Relaxed structures: CoNi3Al4

Biaxial strain was applied to CoNi3Al4 in the (001) plane. Positive strain is tensile. The atoms and the rest of the lattice relaxed, so that the only stress is the imposed one.

CoNi3Al4 (Im-3m), -1% biaxial strain in the (001) plane, spin-polarized, relaxed in PBEsol:
{"group": "I4/mmm", "cell": {"a": 5.653, "c": 5.796}, "sites": [["Al", "8f", 0.25, 0.25, 0.25], ["Co", "2b", 0, 0, 0.5], ["Ni", "2a", 0, 0, 0], ["Ni", "4c", 0, 0.5, 0]]}

CoNi3Al4 (Im-3m), -0.5% biaxial strain in the (001) plane, spin-polarized, relaxed in PBEsol:
{"group": "I4/mmm", "cell": {"a": 5.681, "c": 5.752}, "sites": [["Al", "8f", 0.25, 0.25, 0.25], ["Co", "2b", 0, 0, 0.5], ["Ni", "2a", 0, 0, 0], ["Ni", "4c", 0, 0.5, 0]]}

CoNi3Al4 (Im-3m), +0.5% biaxial strain in the (001) plane, spin-polarized, relaxed in PBEsol:
{"group": "I4/mmm", "cell": {"a": 5.738, "c": 5.67}, "sites": [["Al", "8f", 0.25, 0.25, 0.25], ["Co", "2b", 0, 0, 0.5], ["Ni", "2a", 0, 0, 0], ["Ni", "4c", 0, 0.5, 0]]}

CoNi3Al4 (Im-3m), +1% biaxial strain in the (001) plane, spin-polarized, relaxed in PBEsol:
{"group": "I4/mmm", "cell": {"a": 5.767, "c": 5.636}, "sites": [["Al", "8f", 0.25, 0.25, 0.25], ["Co", "2b", 0, 0, 0.5], ["Ni", "2a", 0, 0, 0], ["Ni", "4c", 0, 0.5, 0]]}

CoNi3Al4 (Im-3m), +1% biaxial strain in the (001) plane, other dimensions held, spin-polarized, relaxed in PBEsol:
{"group": "I4/mmm", "cell": {"a": 5.767, "c": 5.71}, "sites": [["Al", "8f", 0.25, 0.25, 0.25], ["Co", "2b", 0, 0, 0.5], ["Ni", "2a", 0, 0, 0], ["Ni", "4c", 0, 0.5, 0]]}
